Relaxed structures: V2Ir3Cu3

Hydrostatic pressure was applied to V2Ir3Cu3. The atoms and the lattice relaxed at each pressure.

V2Ir3Cu3 (P-4m2), at 5 GPa, spin-polarized, relaxed in PBEsol (GPAW):
{"group": "P-4m2", "cell": {"a": 3.662, "c": 7.504}, "sites": [["Cu", "1c", 0.5, 0.5, 0.5], ["Cu", "2g", 0, 0.5, 0.2532], ["Ir", "1b", 0.5, 0.5, 0], ["Ir", "2g", 0, 0.5, 0.7381], ["V", "1a", 0, 0, 0], ["V", "1d", 0, 0, 0.5]]}

V2Ir3Cu3 (P-4m2), at 10 GPa, relaxed in PBEsol (GPAW):
{"group": "P-4m2", "cell": {"a": 3.634, "c": 7.483}, "sites": [["Cu", "1c", 0.5, 0.5, 0.5], ["Cu", "2g", 0, 0.5, 0.2532], ["Ir", "1b", 0.5, 0.5, 0], ["Ir", "2g", 0, 0.5, 0.7385], ["V", "1a", 0, 0, 0], ["V", "1d", 0, 0, 0.5]]}

V2Ir3Cu3 (P-4m2), at 15 GPa, relaxed in PBEsol (GPAW):
{"group": "P-4m2", "cell": {"a": 3.614, "c": 7.446}, "sites": [["Cu", "1c", 0.5, 0.5, 0.5], ["Cu", "2g", 0, 0.5, 0.2536], ["Ir", "1b", 0.5, 0.5, 0], ["Ir", "2g", 0, 0.5, 0.7384], ["V", "1a", 0, 0, 0], ["V", "1d", 0, 0, 0.5]]}

V2Ir3Cu3 (P-4m2), at 20 GPa, relaxed in PBEsol (GPAW):
{"group": "P-4m2", "cell": {"a": 3.596, "c": 7.411}, "sites": [["Cu", "1c", 0.5, 0.5, 0.5], ["Cu", "2g", 0, 0.5, 0.254], ["Ir", "1b", 0.5, 0.5, 0], ["Ir", "2g", 0, 0.5, 0.7384], ["V", "1a", 0, 0, 0], ["V", "1d", 0, 0, 0.5]]}
